Relaxed structures from a DFT study of interstitial Ar in ZrO2 (P42/nmc)

They can include metastable forms and reference structures, such as a clean host or a free molecule. Learned potentials proposed many of the starting structures, and made any amorphous part.

A periodic cell (ArO40Zr20, charge +2), relaxed in HSE06:
61
Lattice="3.6008 7.2017 -5.2272 3.6008 7.2017 5.2272 7.2017 -3.6008 -5.2272" pbc="T T T"
O 9.915 2.637 -8.103
O 8.188 4.469 -7.711
Zr 6.35 4.519 -6.648
Zr 9.96 4.51 -6.6
O 6.307 2.742 -5.491
O 9.825 2.744 -5.522
O 6.178 6.269 -5.485
O 10.071 6.327 -5.536
O 13.638 9.857 -5.544
O 8.099 4.589 -5.085
O 8.018 0.93 -4.956
O 4.536 4.497 -5.047
O 11.819 8.072 -4.981
O 7.847 8.12 -4.812
Zr 4.647 2.736 -4.086
Zr 8.143 2.779 -4.005
Zr 11.55 6.168 -3.975
Zr 8.189 -0.821 -3.884
Zr 4.493 6.248 -3.914
Zr 8.015 6.307 -3.897
Zr 8.109 9.911 -3.896
Zr 11.691 9.836 -3.83
O 6.422 -0.929 -2.963
O 9.952 2.845 -2.978
O 2.549 3.101 -2.944
O 9.833 6.226 -2.945
O 6.294 6.279 -2.871
O 9.89 9.98 -2.866
O 6.299 2.442 -2.832
O 6.343 9.815 -2.821
O 3.332 1.965 -2.654
O 8.004 4.393 -2.462
O 8.358 0.929 -2.405
O 4.539 4.475 -2.421
O 8.093 11.699 -2.421
O 4.536 8.017 -2.336
O 8.142 8.069 -2.268
O 11.629 8.193 -2.334
Ar 4.553 0.087 -1.906
Zr 9.817 4.382 -1.423
Zr 6.788 0.966 -1.253
Zr 6.249 4.422 -1.332
Zr 2.68 4.589 -1.309
Zr 6.319 8.052 -1.326
Zr 9.899 8.06 -1.229
Zr 6.476 11.607 -1.228
Zr 2.383 0.952 -0.971
O 9.839 6.192 -0.375
O 6.434 6.214 -0.32
O 6.274 2.614 -0.213
O 2.589 2.81 -0.214
O 6.449 9.808 -0.239
O 8.138 4.298 0.101
O 4.495 4.494 0.184
O 4.554 8.032 0.23
O 0.862 0.929 0.347
O 8.267 8.014 0.412
Zr 8.183 6.053 1.043
Zr 4.558 6.245 1.286
O 6.319 6.097 2.224
O 4.51 8.192 2.866

A periodic cell (ArO40Zr20, charge +1, net moment 1 μB), relaxed in HSE06:
61
Lattice="3.6008 7.2017 -5.2272 3.6008 7.2017 5.2272 7.2017 -3.6008 -5.2272" pbc="T T T"
O 9.938 2.656 -8.162
O 8.125 4.37 -7.683
Zr 9.914 4.413 -6.639
Zr 6.265 4.533 -6.643
O 5.996 6.327 -5.692
O 13.741 9.842 -5.649
O 9.779 2.609 -5.548
O 10.069 6.274 -5.549
O 6.277 2.81 -5.407
O 8.075 4.625 -5.106
O 4.5 4.433 -5.043
O 7.903 8.14 -4.889
O 11.785 8.06 -4.916
O 7.683 0.937 -4.695
Zr 11.696 6.061 -4.063
Zr 8.087 2.815 -4.031
Zr 4.516 6.283 -4.034
Zr 4.563 2.726 -3.932
Zr 8.181 6.317 -3.88
Zr 8.095 9.89 -3.85
Zr 8.126 -0.828 -3.789
Zr 11.635 9.8 -3.719
O 2.611 3.278 -3.183
O 6.353 6.587 -3.142
O 6.308 -1.067 -2.991
O 9.907 2.912 -3.015
O 9.991 6.179 -2.973
O 6.346 9.76 -2.813
O 9.822 9.944 -2.768
O 6.349 2.512 -2.71
O 8.014 4.519 -2.495
O 4.733 4.716 -2.498
O 7.999 11.684 -2.452
O 4.488 8.047 -2.391
O 8.292 0.82 -2.27
O 8.203 8.053 -2.265
O 11.669 8.311 -2.138
Ar 4.423 -0.048 -1.955
O 3.857 2.372 -1.963
Zr 2.903 4.488 -1.482
Zr 9.895 4.41 -1.437
Zr 6.305 7.985 -1.442
Zr 6.333 4.28 -1.29
Zr 6.698 0.935 -1.156
Zr 6.433 11.55 -1.177
Zr 9.932 8.151 -1.134
Zr 2.436 1.119 -0.926
O 6.55 6.16 -0.514
O 9.696 6.216 -0.449
O 6.355 9.728 -0.263
O 6.326 2.58 -0.073
O 2.39 2.967 -0.082
O 8.206 4.205 0.08
O 4.537 4.421 0.114
O 4.545 7.904 0.142
O 0.782 1.013 0.254
O 8.188 8.044 0.575
Zr 8.154 6.003 0.996
Zr 4.469 6.171 1.239
O 6.28 5.873 2.012
O 4.71 8.179 2.777

A periodic cell (ArO40Zr20), relaxed in HSE06:
61
Lattice="3.6008 7.2017 -5.2272 3.6008 7.2017 5.2272 7.2017 -3.6008 -5.2272" pbc="T T T"
O 9.862 2.683 -8.1
O 8.12 4.547 -7.589
Zr 6.351 4.508 -6.534
Zr 9.913 4.452 -6.545
O 6.36 6.333 -5.653
O 6.26 2.716 -5.488
O 9.952 2.683 -5.491
O 9.976 6.186 -5.466
O 13.433 9.849 -5.505
O 8.088 0.939 -4.979
O 4.479 4.523 -5.019
O 8.124 4.457 -4.98
O 11.644 8.083 -4.955
O 8.55 8.081 -4.821
Zr 11.704 9.902 -4
Zr 8.032 -0.782 -3.916
Zr 4.512 2.75 -3.929
Zr 8.101 2.698 -3.852
Zr 4.382 6.23 -3.935
Zr 8.175 6.177 -3.919
Zr 11.654 6.312 -3.923
Ar 6.309 8.098 -3.926
Zr 8.224 9.974 -3.934
O 2.672 2.601 -2.987
O 6.282 5.858 -3.026
O 6.322 10.338 -3.021
O 9.921 2.636 -2.898
O 6.283 2.76 -2.896
O 9.946 9.921 -2.871
O 6.325 -0.876 -2.833
O 9.881 6.277 -2.831
O 4.388 4.429 -2.386
O 11.688 8.056 -2.362
O 8.218 11.772 -2.386
O 4.553 0.93 -2.297
O 8.049 0.975 -2.345
O 8.159 4.425 -2.348
O 4.536 8.05 -2.203
O 8.072 8.155 -2.197
Zr 2.699 0.899 -1.54
Zr 6.272 4.492 -1.414
Zr 6.334 11.712 -1.414
Zr 2.654 4.491 -1.305
Zr 9.896 8.15 -1.317
Zr 6.31 0.869 -1.21
Zr 9.895 4.533 -1.211
Zr 6.303 8.104 -1.084
O 2.659 2.666 -0.423
O 6.38 2.756 -0.277
O 6.337 6.249 -0.326
O 6.272 9.955 -0.321
O 9.833 6.415 -0.237
O 4.529 4.479 0.208
O 8.167 4.52 0.273
O 0.47 0.921 0.394
O 4.602 8.074 0.362
O 8.004 8.13 0.367
Zr 4.49 6.253 1.296
Zr 8.152 6.291 1.306
O 6.329 6.399 2.237
O 4.449 8.068 2.923

A periodic cell (ArO40Zr20, charge -1, net moment 1 μB), relaxed in HSE06:
61
Lattice="3.6008 7.2017 -5.2272 3.6008 7.2017 5.2272 7.2017 -3.6008 -5.2272" pbc="T T T"
O 9.849 2.697 -8.09
O 8.11 4.552 -7.59
Zr 9.903 4.458 -6.552
Zr 6.345 4.499 -6.527
O 6.359 6.327 -5.654
O 6.255 2.706 -5.488
O 9.958 2.693 -5.49
O 9.984 6.185 -5.46
O 13.42 9.851 -5.51
O 8.102 0.953 -4.989
O 8.11 4.444 -4.991
O 4.486 4.51 -5.035
O 11.644 8.077 -4.946
O 8.535 8.08 -4.839
Zr 11.704 9.902 -3.996
Zr 8.045 -0.795 -3.917
Zr 8.102 2.698 -3.856
Zr 4.508 2.753 -3.937
Zr 4.395 6.242 -3.934
Zr 8.163 6.191 -3.92
Zr 11.652 6.308 -3.914
Ar 6.308 8.099 -3.927
Zr 8.211 9.962 -3.934
O 2.674 2.595 -2.988
O 6.282 5.871 -3.01
O 6.323 10.326 -3.005
O 9.928 2.637 -2.905
O 6.277 2.759 -2.903
O 9.959 9.907 -2.861
O 6.312 -0.883 -2.818
O 9.894 6.283 -2.816
O 4.387 4.422 -2.392
O 11.699 8.05 -2.362
O 8.219 11.78 -2.392
O 4.55 0.929 -2.294
O 8.051 0.987 -2.339
O 8.156 4.414 -2.342
O 4.529 8.052 -2.202
O 8.078 8.152 -2.196
Zr 2.7 0.899 -1.523
Zr 6.267 4.493 -1.414
Zr 6.338 11.711 -1.414
Zr 2.661 4.499 -1.299
Zr 9.904 8.143 -1.323
Zr 6.31 0.865 -1.21
Zr 9.896 4.536 -1.211
Zr 6.303 8.104 -1.101
O 2.66 2.672 -0.424
O 6.391 2.752 -0.283
O 6.336 6.254 -0.33
O 6.274 9.951 -0.325
O 9.827 6.416 -0.231
O 4.522 4.493 0.193
O 8.165 4.526 0.28
O 0.484 0.921 0.376
O 4.609 8.075 0.365
O 7.998 8.129 0.368
Zr 4.495 6.25 1.289
Zr 8.154 6.295 1.315
O 6.328 6.405 2.236
O 4.453 8.07 2.927

A periodic cell (ArO40Zr20, charge -2, net moment 2 μB), relaxed in HSE06:
61
Lattice="3.6008 7.2017 -5.2272 3.6008 7.2017 5.2272 7.2017 -3.6008 -5.2272" pbc="T T T"
O 9.85 2.695 -8.094
O 8.113 4.542 -7.584
Zr 9.906 4.459 -6.552
Zr 6.343 4.5 -6.532
O 6.346 6.31 -5.625
O 6.265 2.709 -5.492
O 9.948 2.689 -5.494
O 9.991 6.196 -5.482
O 13.41 9.854 -5.52
O 8.101 0.952 -4.984
O 8.113 4.445 -4.987
O 4.485 4.499 -5.022
O 8.531 8.082 -4.875
O 11.659 8.075 -4.942
Zr 11.705 9.902 -3.984
Zr 8.057 -0.817 -3.921
Zr 4.498 2.746 -3.929
Zr 8.101 2.699 -3.865
Zr 8.149 6.211 -3.922
Zr 4.414 6.256 -3.928
Zr 11.662 6.3 -3.919
Ar 6.307 8.099 -3.929
Zr 8.191 9.948 -3.927
O 2.671 2.629 -2.972
O 6.283 5.875 -2.977
O 6.32 10.32 -2.969
O 6.274 2.745 -2.908
O 9.93 2.652 -2.911
O 9.959 9.908 -2.866
O 6.3 -0.88 -2.831
O 9.907 6.282 -2.83
O 4.399 4.415 -2.368
O 11.694 8.06 -2.356
O 8.207 11.787 -2.37
O 4.541 0.931 -2.305
O 8.056 0.998 -2.331
O 8.153 4.404 -2.334
O 4.513 8.065 -2.231
O 8.094 8.138 -2.224
Zr 2.698 0.9 -1.487
Zr 6.277 4.502 -1.391
Zr 6.331 11.703 -1.389
Zr 2.661 4.497 -1.304
Zr 9.902 8.142 -1.322
Zr 6.304 0.872 -1.235
Zr 9.901 4.529 -1.236
Zr 6.303 8.104 -1.139
O 2.673 2.69 -0.393
O 6.401 2.75 -0.292
O 6.337 6.264 -0.318
O 9.82 6.405 -0.254
O 6.272 9.942 -0.313
O 4.524 4.504 0.206
O 0.488 0.918 0.34
O 8.15 4.527 0.285
O 4.573 8.072 0.348
O 8.034 8.133 0.353
Zr 4.506 6.259 1.296
Zr 8.146 6.303 1.308
O 6.333 6.371 2.252
O 4.461 8.068 2.916

A periodic cell (ArO40Zr20, charge +4), relaxed in DD-RSH-CAM:
61
Lattice="3.6008 7.2017 -5.2272 3.6008 7.2017 5.2272 7.2017 -3.6008 -5.2272" pbc="T T T"
O 8.748 3.733 -7.741
O 7.825 4.798 -7.712
Zr 6.203 4.316 -6.433
Zr 10.048 4.578 -6.321
O 6.347 6.313 -5.655
O 6.37 2.582 -5.433
O 9.928 2.678 -5.407
O 9.988 6.339 -5.353
O 13.7 9.93 -5.442
O 8.155 4.502 -5.042
O 8.133 8.038 -5.03
O 4.685 4.47 -4.922
O 11.799 8.109 -4.912
O 8.114 0.835 -4.76
Zr 4.904 6.464 -4.305
Zr 11.419 9.864 -4.091
Zr 4.576 2.586 -4
Zr 8.219 6.245 -3.923
Zr 8.039 -0.984 -3.773
Zr 8.133 2.769 -3.849
Zr 11.803 6.344 -3.808
Zr 7.993 9.706 -3.825
Ar 3.111 5.437 -2.988
O 6.338 6.034 -2.966
O 6.263 3.011 -2.878
O 9.968 2.689 -2.807
O 9.939 6.371 -2.824
O 9.841 9.813 -2.809
O 6.32 -0.961 -2.726
O 2.843 2.742 -2.747
O 6.236 9.892 -2.727
O 4.66 0.954 -2.484
O 8.303 4.496 -2.449
O 4.505 7.935 -2.436
O 8.011 8.036 -2.425
O 8.077 1.029 -2.251
O 8.128 11.706 -2.34
O 11.696 8.013 -2.231
Zr 2.852 0.953 -1.465
Zr 6.31 0.85 -1.268
Zr 6.599 4.529 -1.337
Zr 10.023 4.497 -1.282
Zr 9.816 8.013 -1.344
Zr 6.308 11.745 -1.296
Zr 6.269 8.148 -1.243
O 4.509 4.458 -0.989
Zr 2.403 4.344 -0.877
O 6.379 6.311 -0.304
O 6.323 2.676 -0.244
O 9.871 6.286 -0.184
O 6.354 9.923 -0.159
O 2.792 2.606 -0.057
O 0.976 1.034 0.125
O 8.11 8.105 0.137
O 8.116 4.463 0.152
O 4.535 8.14 0.223
O 4.546 4.467 0.428
Zr 8.116 6.329 1.21
Zr 4.529 6.407 1.385
O 6.344 6.587 2.234
O 4.546 8.19 2.812

A periodic cell (ArO40Zr20, charge +3, net moment 1 μB), relaxed in DD-RSH-CAM:
61
Lattice="3.6008 7.2017 -5.2272 3.6008 7.2017 5.2272 7.2017 -3.6008 -5.2272" pbc="T T T"
O 8.669 3.784 -7.683
O 7.764 4.864 -7.674
Zr 6.201 4.319 -6.348
Zr 10.077 4.595 -6.332
O 6.33 6.33 -5.617
O 9.972 2.704 -5.489
O 13.725 9.914 -5.514
O 6.386 2.561 -5.398
O 10.003 6.348 -5.366
O 8.161 4.502 -5.015
O 8.182 8.044 -4.99
O 11.74 8.14 -4.913
O 8.214 0.839 -4.786
O 4.78 4.467 -4.745
Zr 4.911 6.48 -4.213
Zr 11.368 9.899 -4.067
Zr 4.592 2.584 -3.898
Zr 8.157 2.744 -3.872
Zr 8.242 6.267 -3.917
Zr 8.005 9.758 -3.855
Zr 8.051 -0.944 -3.798
Zr 11.79 6.348 -3.808
Ar 2.911 5.514 -3.119
O 9.962 2.665 -2.868
O 6.406 6.103 -2.947
O 6.313 -0.969 -2.757
O 2.813 2.712 -2.775
O 6.356 2.838 -2.838
O 9.94 6.355 -2.823
O 9.838 9.841 -2.784
O 6.247 9.858 -2.745
O 4.63 0.932 -2.432
O 8.286 4.48 -2.42
O 4.51 7.914 -2.429
O 8.055 8.056 -2.377
O 8.088 0.929 -2.27
O 11.707 7.976 -2.194
O 8.126 11.706 -2.189
O 4.546 4.387 -1.611
Zr 2.784 0.926 -1.472
Zr 6.311 0.888 -1.269
Zr 6.562 4.538 -1.34
Zr 10.018 4.493 -1.288
Zr 9.862 8.019 -1.33
Zr 6.279 11.739 -1.303
Zr 6.311 8.169 -1.232
Zr 2.587 4.322 -0.906
O 6.351 6.302 -0.31
O 6.287 2.708 -0.217
O 9.871 6.299 -0.184
O 6.359 9.968 -0.165
O 2.789 2.552 -0.088
O 0.951 1.021 0.15
O 8.107 4.472 0.187
O 8.08 8.128 0.189
O 4.558 8.15 0.228
O 4.408 4.451 0.495
Zr 8.111 6.342 1.225
Zr 4.524 6.34 1.309
O 6.313 6.606 2.21
O 4.519 8.192 2.817

A periodic cell (ArO40Zr20, charge +2), relaxed in DD-RSH-CAM:
61
Lattice="3.6008 7.2017 -5.2272 3.6008 7.2017 5.2272 7.2017 -3.6008 -5.2272" pbc="T T T"
O 9.917 2.636 -8.12
O 8.185 4.462 -7.7
Zr 6.352 4.523 -6.648
Zr 9.957 4.508 -6.603
O 10.091 6.325 -5.558
O 13.656 9.861 -5.567
O 6.299 2.747 -5.495
O 9.821 2.74 -5.539
O 6.171 6.274 -5.501
O 8.093 4.594 -5.073
O 4.531 4.489 -5.025
O 11.82 8.078 -4.967
O 8.003 0.933 -4.935
O 7.845 8.122 -4.808
Zr 4.644 2.727 -4.076
Zr 8.146 2.785 -4.009
Zr 11.554 6.163 -3.973
Zr 8.189 -0.816 -3.879
Zr 4.492 6.251 -3.918
Zr 8.007 6.312 -3.895
Zr 8.107 9.911 -3.895
Zr 11.688 9.839 -3.82
O 6.416 -0.948 -2.98
O 9.95 2.854 -2.999
O 2.546 3.098 -2.951
O 9.832 6.222 -2.97
O 6.291 6.279 -2.886
O 9.884 9.985 -2.875
O 6.304 2.446 -2.837
O 6.343 9.814 -2.831
O 3.321 1.974 -2.648
O 8.001 4.392 -2.453
O 8.361 0.922 -2.385
O 4.538 4.479 -2.409
O 8.092 11.698 -2.408
O 4.533 8.01 -2.316
O 8.144 8.066 -2.258
O 11.626 8.203 -2.316
Ar 4.55 0.094 -1.913
Zr 9.815 4.378 -1.435
Zr 6.248 4.423 -1.333
Zr 2.68 4.591 -1.323
Zr 6.32 8.048 -1.333
Zr 6.794 0.969 -1.246
Zr 9.897 8.063 -1.222
Zr 6.484 11.605 -1.221
Zr 2.38 0.963 -0.968
O 9.826 6.187 -0.394
O 6.444 6.213 -0.335
O 6.28 2.617 -0.222
O 2.579 2.821 -0.221
O 6.455 9.802 -0.247
O 8.147 4.295 0.111
O 4.496 4.494 0.195
O 4.565 8.023 0.246
O 0.873 0.936 0.366
O 8.273 8.011 0.419
Zr 8.186 6.05 1.043
Zr 4.562 6.237 1.291
O 6.324 6.082 2.212
O 4.51 8.197 2.881

A periodic cell (ArO40Zr20, charge +1, net moment 1 μB), relaxed in DD-RSH-CAM:
61
Lattice="3.6008 7.2017 -5.2272 3.6008 7.2017 5.2272 7.2017 -3.6008 -5.2272" pbc="T T T"
O 9.941 2.652 -8.173
O 8.122 4.365 -7.669
Zr 9.918 4.415 -6.647
Zr 6.264 4.535 -6.647
O 5.997 6.323 -5.694
O 13.739 9.845 -5.658
O 9.78 2.618 -5.562
O 10.083 6.268 -5.562
O 6.277 2.817 -5.418
O 8.076 4.633 -5.095
O 4.487 4.432 -5.033
O 7.899 8.139 -4.869
O 11.78 8.067 -4.91
O 7.692 0.945 -4.69
Zr 11.694 6.062 -4.058
Zr 8.085 2.824 -4.034
Zr 4.517 6.278 -4.037
Zr 4.559 2.727 -3.931
Zr 8.171 6.319 -3.868
Zr 8.131 -0.826 -3.796
Zr 8.098 9.89 -3.845
Zr 11.638 9.807 -3.717
O 2.604 3.268 -3.181
O 6.348 6.575 -3.137
O 6.308 -1.081 -3.013
O 9.907 2.913 -3.027
O 9.98 6.177 -2.988
O 6.349 9.754 -2.824
O 9.823 9.95 -2.777
O 6.352 2.52 -2.72
O 8.018 4.516 -2.484
O 4.725 4.711 -2.488
O 4.492 8.047 -2.378
O 7.999 11.686 -2.444
O 8.294 0.807 -2.264
O 8.209 8.054 -2.252
O 11.667 8.316 -2.137
O 3.857 2.352 -1.967
Ar 4.436 -0.061 -1.942
Zr 2.894 4.487 -1.485
Zr 9.893 4.414 -1.439
Zr 6.308 7.983 -1.446
Zr 6.334 4.284 -1.293
Zr 6.436 11.554 -1.178
Zr 6.709 0.939 -1.149
Zr 9.936 8.156 -1.125
Zr 2.425 1.115 -0.925
O 6.552 6.159 -0.52
O 9.704 6.222 -0.46
O 6.345 9.731 -0.275
O 6.325 2.589 -0.08
O 2.382 2.964 -0.106
O 8.207 4.204 0.088
O 4.531 4.418 0.124
O 4.552 7.904 0.158
O 0.791 1.007 0.274
O 8.195 8.047 0.582
Zr 8.159 6.005 0.98
Zr 4.469 6.166 1.234
O 6.281 5.881 2.008
O 4.693 8.183 2.793

A periodic cell (ArO40Zr20), relaxed in DD-RSH-CAM:
61
Lattice="3.6008 7.2017 -5.2272 3.6008 7.2017 5.2272 7.2017 -3.6008 -5.2272" pbc="T T T"
O 9.855 2.68 -8.111
O 8.124 4.554 -7.577
Zr 9.915 4.448 -6.543
Zr 6.355 4.509 -6.537
O 6.372 6.33 -5.665
O 6.254 2.719 -5.501
O 9.959 2.68 -5.503
O 9.977 6.178 -5.468
O 13.43 9.85 -5.515
O 8.085 0.946 -4.968
O 8.127 4.45 -4.969
O 4.483 4.526 -5.013
O 11.628 8.08 -4.94
O 8.555 8.078 -4.805
Zr 11.704 9.902 -4.012
Zr 8.03 -0.772 -3.915
Zr 4.51 2.755 -3.933
Zr 4.371 6.228 -3.936
Zr 8.178 6.168 -3.917
Zr 11.65 6.31 -3.919
Ar 6.308 8.098 -3.926
Zr 8.234 9.975 -3.935
Zr 8.101 2.698 -3.839
O 2.672 2.591 -2.998
O 6.28 5.852 -3.044
O 6.325 10.344 -3.039
O 9.925 2.62 -2.912
O 6.28 2.776 -2.91
O 9.954 9.924 -2.882
O 6.329 -0.879 -2.839
O 9.879 6.28 -2.839
O 4.38 4.428 -2.384
O 8.225 11.773 -2.385
O 4.559 0.934 -2.29
O 8.05 0.977 -2.335
O 8.157 4.424 -2.339
O 11.685 8.049 -2.35
O 4.534 8.039 -2.191
O 8.073 8.166 -2.184
Zr 2.7 0.899 -1.553
Zr 6.268 4.495 -1.424
Zr 6.337 11.709 -1.423
Zr 2.651 4.489 -1.308
Zr 9.894 8.152 -1.315
Zr 6.308 0.866 -1.2
Zr 9.896 4.537 -1.2
Zr 6.303 8.103 -1.071
O 2.647 2.669 -0.435
O 6.382 2.754 -0.287
O 6.341 6.243 -0.334
O 6.268 9.961 -0.329
O 9.833 6.423 -0.239
O 4.525 4.475 0.216
O 8.182 4.523 0.287
O 0.463 0.924 0.413
O 4.611 8.073 0.374
O 7.995 8.132 0.378
Zr 4.493 6.249 1.294
Zr 8.156 6.293 1.309
O 6.331 6.409 2.227
O 4.443 8.065 2.933

A periodic cell (ArO40Zr20, charge -1, net moment 1 μB), relaxed in DD-RSH-CAM:
61
Lattice="3.6008 7.2017 -5.2272 3.6008 7.2017 5.2272 7.2017 -3.6008 -5.2272" pbc="T T T"
O 9.841 2.699 -8.098
O 8.109 4.563 -7.578
Zr 9.905 4.455 -6.555
Zr 6.347 4.499 -6.526
O 6.364 6.325 -5.666
O 6.244 2.705 -5.5
O 9.969 2.694 -5.502
O 9.987 6.174 -5.458
O 13.415 9.85 -5.522
O 8.103 0.96 -4.98
O 8.109 4.438 -4.982
O 4.492 4.514 -5.031
O 11.627 8.075 -4.931
O 8.55 8.076 -4.822
Zr 11.704 9.901 -4.004
Zr 8.042 -0.786 -3.916
Zr 4.504 2.758 -3.943
Zr 4.384 6.241 -3.935
Zr 8.165 6.182 -3.917
Zr 11.647 6.305 -3.909
Ar 6.306 8.099 -3.925
Zr 8.221 9.963 -3.934
Zr 8.101 2.699 -3.848
O 2.673 2.577 -3
O 6.278 5.858 -3.028
O 6.327 10.34 -3.024
O 9.93 2.62 -2.922
O 6.274 2.778 -2.92
O 9.966 9.906 -2.87
O 6.316 -0.888 -2.821
O 9.891 6.288 -2.82
O 4.377 4.419 -2.395
O 8.229 11.783 -2.394
O 4.559 0.932 -2.283
O 8.051 0.992 -2.329
O 8.156 4.41 -2.331
O 11.699 8.039 -2.349
O 4.53 8.046 -2.189
O 8.077 8.158 -2.184
Zr 2.7 0.899 -1.535
Zr 6.261 4.493 -1.43
Zr 6.345 11.711 -1.43
Zr 2.658 4.498 -1.297
Zr 9.902 8.146 -1.326
Zr 6.311 0.858 -1.193
Zr 9.895 4.543 -1.194
Zr 6.304 8.104 -1.086
O 2.654 2.674 -0.436
O 6.395 2.753 -0.294
O 6.339 6.244 -0.341
O 6.271 9.961 -0.336
O 9.825 6.427 -0.229
O 4.517 4.488 0.197
O 8.183 4.528 0.296
O 0.466 0.924 0.397
O 4.626 8.073 0.377
O 7.981 8.13 0.38
Zr 4.499 6.244 1.283
Zr 8.16 6.298 1.319
O 6.331 6.423 2.225
O 4.444 8.067 2.939

A periodic cell (ArO40Zr20, charge -2), relaxed in DD-RSH-CAM:
61
Lattice="3.6008 7.2017 -5.2272 3.6008 7.2017 5.2272 7.2017 -3.6008 -5.2272" pbc="T T T"
O 9.806 2.73 -8.083
O 8.083 4.598 -7.575
Zr 9.892 4.46 -6.591
Zr 6.344 4.488 -6.492
O 6.4 6.329 -5.671
O 6.21 2.682 -5.502
O 10.011 2.718 -5.505
O 13.388 9.849 -5.533
O 10.003 6.146 -5.436
O 4.518 4.525 -5.067
O 8.139 0.995 -4.996
O 8.082 4.409 -4.991
O 11.606 8.06 -4.911
O 7.63 -2.669 -4.826
O 8.587 8.066 -4.814
Zr 4.491 2.77 -3.968
Zr 11.703 9.903 -4.027
Zr 8.068 -0.785 -3.929
Zr 8.136 6.181 -3.931
Zr 4.383 6.265 -3.92
Zr 11.636 6.291 -3.881
Ar 6.308 8.098 -3.926
Zr 8.217 9.935 -3.922
Zr 8.102 2.697 -3.823
O 2.678 2.538 -3.023
O 6.274 5.82 -3.035
O 6.341 10.375 -3.026
O 9.945 2.602 -2.941
O 6.261 2.795 -2.939
O 9.992 9.874 -2.86
O 6.326 -0.914 -2.785
O 9.871 6.309 -2.791
O 4.348 4.401 -2.413
O 8.261 11.801 -2.415
O 4.583 0.912 -2.267
O 8.052 1.015 -2.316
O 8.157 4.388 -2.319
O 11.72 8 -2.348
O 4.533 8.018 -2.186
O 8.075 8.186 -2.18
Zr 2.7 0.899 -1.555
Zr 6.226 4.478 -1.445
Zr 9.917 8.141 -1.357
Zr 6.382 11.727 -1.445
Zr 2.66 4.511 -1.264
Zr 6.327 0.821 -1.183
Zr 9.881 4.578 -1.179
Zr 6.301 8.105 -1.07
O 2.631 2.669 -0.44
O 6.315 6.222 -0.358
O 6.291 9.986 -0.35
O 6.416 2.752 -0.306
O 9.803 6.456 -0.21
O 4.497 4.471 0.168
O 8.198 4.544 0.315
O 4.665 8.081 0.399
O 7.942 8.127 0.401
Zr 4.512 6.235 1.256
Zr 8.171 6.314 1.348
O 6.325 6.464 2.201
O 4.42 8.089 2.955

A periodic cell (ArO40Zr20, charge +3, atomic moments summing to 0.9 μB), relaxed in r2SCAN:
61
Lattice="3.6008 7.2017 -5.2272 3.6008 7.2017 5.2272 7.2017 -3.6008 -5.2272" pbc="T T T"
O 10.029 2.727 -8.006
O 8.204 4.53 -7.71
Zr 9.982 4.406 -6.569
Zr 6.384 4.555 -6.639
O 10.152 6.28 -5.684
O 6.345 6.348 -5.501
O 9.874 2.738 -5.4
O 6.371 2.755 -5.439
O 13.572 9.841 -5.439
O 4.607 4.556 -5.113
O 8.155 4.568 -5.085
O 8.137 0.895 -4.954
O 8.322 8.12 -4.963
O 11.763 8.124 -4.867
Zr 4.674 2.802 -4.122
Zr 11.613 6.119 -4.101
Zr 8.104 2.76 -3.99
Zr 4.516 6.298 -3.953
Zr 8.332 -0.868 -3.888
Zr 8.085 6.334 -3.926
Zr 8.199 9.9 -3.93
Zr 11.795 9.929 -3.783
O 6.348 -1.052 -3.59
O 9.931 6.312 -2.99
O 6.296 6.327 -2.92
O 3.285 1.955 -2.776
O 6.298 2.499 -2.772
O 9.859 2.64 -2.833
O 2.339 3.077 -2.752
O 6.464 9.882 -2.779
O 9.926 9.982 -2.796
O 4.512 4.426 -2.496
O 8.052 4.457 -2.507
O 8.161 8.075 -2.38
O 4.561 8.214 -2.412
O 8.142 11.745 -2.426
O 8.19 0.713 -2.314
O 11.723 8.384 -2.253
Ar 4.717 0.117 -2.115
Zr 9.825 4.346 -1.384
Zr 6.254 4.46 -1.426
Zr 6.362 8.134 -1.339
Zr 9.932 8.156 -1.318
Zr 6.427 11.663 -1.315
Zr 2.387 0.895 -1.163
Zr 2.721 4.549 -1.218
Zr 6.692 1.093 -1.025
O 9.827 6.252 -0.518
O 6.384 6.238 -0.402
O 2.732 2.668 -0.168
O 6.36 9.902 -0.178
O 6.363 2.829 -0.113
O 8.188 4.358 0.057
O 4.584 7.969 0.142
O 0.85 0.912 0.186
O 4.478 4.502 0.161
O 8.178 8.095 0.262
Zr 8.005 6.111 0.935
Zr 4.472 6.227 1.322
O 6.307 6.198 2.235
O 4.446 8.039 2.75
